Relaxed structures: Lu2ScAlO6

In Lu2ScAlO6, one Sc atom in 4 was replaced by Zr, Hf or Pb. All runs used one cell of 40 atoms, in which the atoms and the lattice relaxed.

Lu2ScAlO6 (R3), relaxed in HSE06:
{"group": "R3", "cell": {"a": 5.32, "c": 15.582}, "sites": [["Al", "3a", 0, 0, 0.3147], ["Lu", "3a", 0, 0, 0.5026], ["Lu", "3a", 0, 0, 0.7013], ["O", "9b", 0.0268, 0.6906, 0.2639], ["O", "9b", 0.067, 0.3587, 0.066], ["Sc", "3a", 0, 0, 0.9915]]}

Lu2ScAlO6 (R3), relaxed in PBEsol:
{"group": "R3", "cell": {"a": 5.306, "c": 15.465}, "sites": [["Al", "3a", 0, 0, 0.3145], ["Lu", "3a", 0, 0, 0.5028], ["Lu", "3a", 0, 0, 0.7022], ["O", "9b", 0.0279, 0.6901, 0.2634], ["O", "9b", 0.0662, 0.3575, 0.0665], ["Sc", "3a", 0, 0, 0.9908]]}

Lu2ScAlO6 (R3), relaxed in r2SCAN+rVV10:
{"group": "R3", "cell": {"a": 5.309, "c": 15.433}, "sites": [["Al", "3a", 0, 0, 0.314], ["Lu", "3a", 0, 0, 0.503], ["Lu", "3a", 0, 0, 0.7029], ["O", "9b", 0.0273, 0.6915, 0.2632], ["O", "9b", 0.0664, 0.3581, 0.0665], ["Sc", "3a", 0, 0, 0.9908]]}

Zr substituting for Sc in Lu2ScAlO6 (R3), 1 in 4, spin-polarized, relaxed in HSE06:
{"group": "R3", "cell": {"a": 10.662, "c": 15.533}, "sites": [["Al", "3a", 0, 0, 0.6826], ["Al", "9b", 0.1679, 0.8298, 0.0186], ["Lu", "3a", 0, 0, 0.2877], ["Lu", "3a", 0, 0, 0.4934], ["Lu", "9b", 0.0015, 0.5002, 0.2975], ["Lu", "9b", 0.0053, 0.5029, 0.4984], ["O", "9b", 0.013, 0.1668, 0.7351], ["O", "9b", 0.0138, 0.6687, 0.7378], ["O", "9b", 0.0324, 0.3553, 0.9313], ["O", "9b", 0.0333, 0.8579, 0.9394], ["O", "9b", 0.142, 0.6817, 0.9357], ["O", "9b", 0.1457, 0.4764, 0.7351], ["O", "9b", 0.1536, 0.1329, 0.5991], ["O", "9b", 0.1639, 0.0099, 0.4004], ["Sc", "9b", 0.1665, 0.8331, 0.341], ["Zr", "3a", 0, 0, 0.0283]]}

Zr substituting for Sc in Lu2ScAlO6 (R3), 1 in 4, spin-polarized, relaxed in PBEsol:
{"group": "R3", "cell": {"a": 10.635, "c": 15.426}, "sites": [["Al", "3a", 0, 0, 0.683], ["Al", "9b", 0.1681, 0.83, 0.0187], ["Lu", "3a", 0, 0, 0.2878], ["Lu", "3a", 0, 0, 0.4934], ["Lu", "9b", 0.0017, 0.5002, 0.2966], ["Lu", "9b", 0.0046, 0.5028, 0.4981], ["O", "9b", 0.014, 0.1678, 0.7356], ["O", "9b", 0.0146, 0.6694, 0.7382], ["O", "9b", 0.0323, 0.3555, 0.9311], ["O", "9b", 0.0329, 0.858, 0.9386], ["O", "9b", 0.142, 0.6808, 0.9352], ["O", "9b", 0.1462, 0.4762, 0.7355], ["O", "9b", 0.1542, 0.1332, 0.5986], ["O", "9b", 0.1633, 0.0096, 0.4013], ["Sc", "9b", 0.1664, 0.8331, 0.3418], ["Zr", "3a", 0, 0, 0.0277]]}

Zr substituting for Sc in Lu2ScAlO6 (R3), 1 in 4, spin-polarized, relaxed in r2SCAN:
{"group": "R3", "cell": {"a": 10.668, "c": 15.453}, "sites": [["Al", "3a", 0, 0, 0.6829], ["Al", "9b", 0.1678, 0.8298, 0.019], ["Lu", "3a", 0, 0, 0.2868], ["Lu", "3a", 0, 0, 0.493], ["Lu", "9b", 0.0014, 0.5, 0.2966], ["Lu", "9b", 0.006, 0.5033, 0.4981], ["O", "9b", 0.0133, 0.1665, 0.7354], ["O", "9b", 0.0141, 0.6685, 0.7383], ["O", "9b", 0.0319, 0.3548, 0.9309], ["O", "9b", 0.0333, 0.8575, 0.9393], ["O", "9b", 0.1426, 0.6818, 0.9353], ["O", "9b", 0.1451, 0.4758, 0.7357], ["O", "9b", 0.1534, 0.1335, 0.5987], ["O", "9b", 0.164, 0.0102, 0.4008], ["Sc", "9b", 0, 0.5003, 0.0078], ["Zr", "3a", 0, 0, 0.0292]]}

Zr substituting for Sc in Lu2ScAlO6 (R3), 1 in 4, spin-polarized, relaxed in r2SCAN+rVV10:
{"group": "R3", "cell": {"a": 10.643, "c": 15.381}, "sites": [["Al", "3a", 0, 0, 0.6831], ["Al", "9b", 0.1682, 0.8298, 0.0194], ["Lu", "3a", 0, 0, 0.2861], ["Lu", "3a", 0, 0, 0.493], ["Lu", "9b", 0.0011, 0.4998, 0.2959], ["Lu", "9b", 0.0065, 0.5037, 0.4981], ["O", "9b", 0.013, 0.1663, 0.7357], ["O", "9b", 0.0142, 0.6683, 0.7386], ["O", "9b", 0.0321, 0.3555, 0.9306], ["O", "9b", 0.0332, 0.8581, 0.939], ["O", "9b", 0.1423, 0.6817, 0.9352], ["O", "9b", 0.1446, 0.4753, 0.7358], ["O", "9b", 0.1537, 0.1336, 0.5985], ["O", "9b", 0.164, 0.0099, 0.4011], ["Sc", "9b", 0.1663, 0.8328, 0.3415], ["Zr", "3a", 0, 0, 0.0298]]}

Hf substituting for Sc in Lu2ScAlO6 (R3), 1 in 4, spin-polarized, relaxed in HSE06:
{"group": "R3", "cell": {"a": 10.655, "c": 15.539}, "sites": [["Al", "3a", 0, 0, 0.6827], ["Al", "9b", 0.1677, 0.8299, 0.0187], ["Hf", "3a", 0, 0, 0.0268], ["Lu", "3a", 0, 0, 0.2871], ["Lu", "3a", 0, 0, 0.4933], ["Lu", "9b", 0.0019, 0.5005, 0.2972], ["Lu", "9b", 0.004, 0.5021, 0.4983], ["O", "9b", 0.0135, 0.1673, 0.7352], ["O", "9b", 0.014, 0.6688, 0.7379], ["O", "9b", 0.0325, 0.3553, 0.9314], ["O", "9b", 0.0329, 0.8587, 0.9392], ["O", "9b", 0.1416, 0.6819, 0.9362], ["O", "9b", 0.1473, 0.4779, 0.7345], ["O", "9b", 0.1537, 0.1325, 0.5992], ["O", "9b", 0.1645, 0.01, 0.4008], ["Sc", "9b", 0.1666, 0.8332, 0.3415]]}

Hf substituting for Sc in Lu2ScAlO6 (R3), 1 in 4, spin-polarized, relaxed in PBEsol:
{"group": "R3", "cell": {"a": 10.626, "c": 15.432}, "sites": [["Al", "3a", 0, 0, 0.6831], ["Al", "9b", 0.1679, 0.8302, 0.0188], ["Hf", "3a", 0, 0, 0.0261], ["Lu", "3a", 0, 0, 0.2876], ["Lu", "3a", 0, 0, 0.4934], ["Lu", "9b", 0.0019, 0.5005, 0.2963], ["Lu", "9b", 0.0034, 0.5022, 0.4981], ["O", "9b", 0.0144, 0.1683, 0.7357], ["O", "9b", 0.0147, 0.6694, 0.7382], ["O", "9b", 0.0325, 0.3555, 0.9313], ["O", "9b", 0.0325, 0.8588, 0.9383], ["O", "9b", 0.1417, 0.681, 0.9356], ["O", "9b", 0.148, 0.4779, 0.7349], ["O", "9b", 0.1544, 0.1329, 0.5988], ["O", "9b", 0.1639, 0.0097, 0.4017], ["Sc", "9b", 0.1665, 0.8331, 0.3423]]}

Hf substituting for Sc in Lu2ScAlO6 (R3), 1 in 4, spin-polarized, relaxed in r2SCAN:
{"group": "R3", "cell": {"a": 10.656, "c": 15.457}, "sites": [["Al", "3a", 0, 0, 0.683], ["Al", "9b", 0.1678, 0.83, 0.0192], ["Hf", "3a", 0, 0, 0.0276], ["Lu", "3a", 0, 0, 0.2863], ["Lu", "3a", 0, 0, 0.493], ["Lu", "9b", 0.0015, 0.5002, 0.2963], ["Lu", "9b", 0.0047, 0.5026, 0.4981], ["O", "9b", 0.0137, 0.167, 0.7355], ["O", "9b", 0.0144, 0.6685, 0.7384], ["O", "9b", 0.0321, 0.355, 0.9311], ["O", "9b", 0.0328, 0.8586, 0.939], ["O", "9b", 0.1421, 0.682, 0.9358], ["O", "9b", 0.147, 0.4776, 0.735], ["O", "9b", 0.1535, 0.1332, 0.5988], ["O", "9b", 0.1647, 0.0103, 0.4013], ["Sc", "9b", 0.1664, 0.833, 0.3417]]}

Hf substituting for Sc in Lu2ScAlO6 (R3), 1 in 4, spin-polarized, relaxed in r2SCAN+rVV10:
{"group": "R3", "cell": {"a": 10.633, "c": 15.385}, "sites": [["Al", "3a", 0, 0, 0.6832], ["Al", "9b", 0.1679, 0.83, 0.0194], ["Hf", "3a", 0, 0, 0.0281], ["Lu", "3a", 0, 0, 0.2856], ["Lu", "3a", 0, 0, 0.4929], ["Lu", "9b", 0.0013, 0.5001, 0.2956], ["Lu", "9b", 0.005, 0.5028, 0.498], ["O", "9b", 0.0136, 0.1668, 0.7358], ["O", "9b", 0.0143, 0.6683, 0.7387], ["O", "9b", 0.0321, 0.3555, 0.9308], ["O", "9b", 0.033, 0.8592, 0.9389], ["O", "9b", 0.1419, 0.6819, 0.9356], ["O", "9b", 0.1468, 0.4773, 0.7352], ["O", "9b", 0.1538, 0.1332, 0.5986], ["O", "9b", 0.1648, 0.0102, 0.4016], ["Sc", "9b", 0.1664, 0.8329, 0.3419]]}

Pb substituting for Sc in Lu2ScAlO6 (R3), 1 in 4, spin-polarized, relaxed in HSE06:
{"group": "R3", "cell": {"a": 10.725, "c": 15.628}, "sites": [["Al", "3a", 0, 0, 0.6832], ["Al", "9b", 0.1694, 0.8286, 0.018], ["Lu", "3a", 0, 0, 0.2963], ["Lu", "3a", 0, 0, 0.4958], ["Lu", "9b", 0.0001, 0.4987, 0.2996], ["Lu", "9b", 0.0098, 0.5048, 0.4982], ["O", "9b", 0.0019, 0.2037, 0.0736], ["O", "9b", 0.0106, 0.1643, 0.7344], ["O", "9b", 0.0136, 0.6692, 0.7357], ["O", "9b", 0.032, 0.3545, 0.9317], ["O", "9b", 0.0352, 0.852, 0.9368], ["O", "9b", 0.1467, 0.6811, 0.9329], ["O", "9b", 0.1526, 0.1353, 0.5991], ["O", "9b", 0.16, 0.0086, 0.3995], ["Pb", "3a", 0, 0, 0.0294], ["Sc", "9b", 0.1666, 0.8328, 0.3388]]}

Pb substituting for Sc in Lu2ScAlO6 (R3), 1 in 4, spin-polarized, relaxed in PBEsol:
{"group": "R3", "cell": {"a": 10.701, "c": 15.511}, "sites": [["Al", "3a", 0, 0, 0.6831], ["Al", "9b", 0.1694, 0.8283, 0.0182], ["Lu", "3a", 0, 0, 0.2952], ["Lu", "3a", 0, 0, 0.4953], ["Lu", "9b", 0, 0.4985, 0.2989], ["Lu", "9b", 0.0108, 0.5058, 0.4979], ["O", "9b", 0.0013, 0.2055, 0.0747], ["O", "9b", 0.011, 0.1648, 0.7348], ["O", "9b", 0.0141, 0.6701, 0.7363], ["O", "9b", 0.0316, 0.3546, 0.9312], ["O", "9b", 0.0348, 0.8518, 0.9368], ["O", "9b", 0.1464, 0.6803, 0.9321], ["O", "9b", 0.153, 0.136, 0.5985], ["O", "9b", 0.1589, 0.0081, 0.3998], ["Pb", "3a", 0, 0, 0.032], ["Sc", "9b", 0.1667, 0.8329, 0.339]]}

Pb substituting for Sc in Lu2ScAlO6 (R3), 1 in 4, spin-polarized, relaxed in r2SCAN:
{"group": "R3", "cell": {"a": 10.726, "c": 15.544}, "sites": [["Al", "3a", 0, 0, 0.6832], ["Al", "9b", 0.1693, 0.8283, 0.0185], ["Lu", "3a", 0, 0, 0.2949], ["Lu", "3a", 0, 0, 0.4952], ["Lu", "9b", 0.0115, 0.5058, 0.498], ["Lu", "9b", 0.1656, 0.334, 0.6321], ["O", "9b", 0.0017, 0.206, 0.0743], ["O", "9b", 0.0105, 0.1638, 0.7347], ["O", "9b", 0.0138, 0.6691, 0.7363], ["O", "9b", 0.0312, 0.3543, 0.9309], ["O", "9b", 0.0355, 0.8528, 0.9375], ["O", "9b", 0.1469, 0.6814, 0.9324], ["O", "9b", 0.1524, 0.1362, 0.5986], ["O", "9b", 0.1597, 0.0088, 0.3994], ["Pb", "3a", 0, 0, 0.0331], ["Sc", "9b", 0.1667, 0.8327, 0.3386]]}

Pb substituting for Sc in Lu2ScAlO6 (R3), 1 in 4, spin-polarized, relaxed in r2SCAN+rVV10:
{"group": "R3", "cell": {"a": 10.698, "c": 15.466}, "sites": [["Al", "3a", 0, 0, 0.683], ["Al", "9b", 0.1694, 0.8284, 0.0188], ["Lu", "3a", 0, 0, 0.2938], ["Lu", "3a", 0, 0, 0.4948], ["Lu", "9b", 0.0126, 0.5066, 0.4979], ["Lu", "9b", 0.1658, 0.3347, 0.6315], ["O", "9b", 0.0014, 0.2065, 0.0746], ["O", "9b", 0.0101, 0.1634, 0.7348], ["O", "9b", 0.0137, 0.669, 0.7367], ["O", "9b", 0.0311, 0.3547, 0.9304], ["O", "9b", 0.0359, 0.8546, 0.9382], ["O", "9b", 0.1463, 0.6814, 0.9319], ["O", "9b", 0.1525, 0.1366, 0.5982], ["O", "9b", 0.1595, 0.0086, 0.3993], ["Pb", "3a", 0, 0, 0.0357], ["Sc", "9b", 0.1666, 0.8325, 0.3386]]}
